PrPtAuAl2 (P4/nmm)

PrPtAuAl2 was built from LaPtAuAl2 (P4/nmm) by replacing La by Pr.

Our DFT code relaxed the cell in PBEsol, with our DFT code's soft PAW datasets, plane waves to 420 eV, Gaussian smearing of 0.1 eV. That geometry also served for the hybrid HSE06 (our DFT code).

Computing times, on virtual CPUs of a shared AMD EPYC server
Method | k-points | One run
PBEsol (our DFT code) | 7×7×3 | 2.5 min on 1 CPU
MVS (VASP) | 7×7×3 | not given
r2SCAN (VASP) | 7×7×3 | not given
r2SCAN+SOC (VASP) | 7×7×3 | not given
HSE06 (our DFT code) | 7×7×3 | 3.6 min on 8 CPUs
One run is the wall time to compute the 10-atom cell from scratch, at fixed geometry with those k-points, plus any analysis of its bands, orbitals and charges, which differs between methods.

PBEsol: Without U the 4f levels lie too near the Fermi level. HSE06: An open 4f shell can settle in one of several states, which need not be the lowest. HSE06 tends to make a metal's bands too wide and its moments too large, so a GGA is often nearer to measurement. The density of states is a broadened average over interpolated bands, and can be 20% or more from the value at the Fermi level itself. The spins were started parallel, and another order may lie lower.

{"space_group": "P4/nmm (No. 129, origin choice 1)", "abc_angstrom": [4.321, 4.321, 10.303], "angles": [90, 90, 90], "sites": [["Al", "2b", 0, 0, 0.5], ["Al", "2c", 0, 0.5, 0.1361], ["Pr", "2c", 0.5, 0, 0.2572], ["Pt", "2c", 0, 0.5, 0.372], ["Au", "2a", 0, 0, 0]]}

Method | Formation energy (eV/atom) | Spin moment per atom (μB) | Volume per atom (Å³) | Density of states at E_F (states/eV per atom)
PBEsol | −0.875 | 0.42 | 19.23 | 2.08
HSE06 | n/a | 0.41 | n/a | 0.44

It has no band gap in PBEsol, and the states at the Fermi level are mainly Pr f. It has none in HSE06 either. All-electron PBEsol in the program FLEUR disagrees on the density of states at E_F, giving 3.25 states/eV per atom.

At 0 K, the machine-learned potential SevenNet-0 finds no imaginary vibration in a supercell of 40 atoms.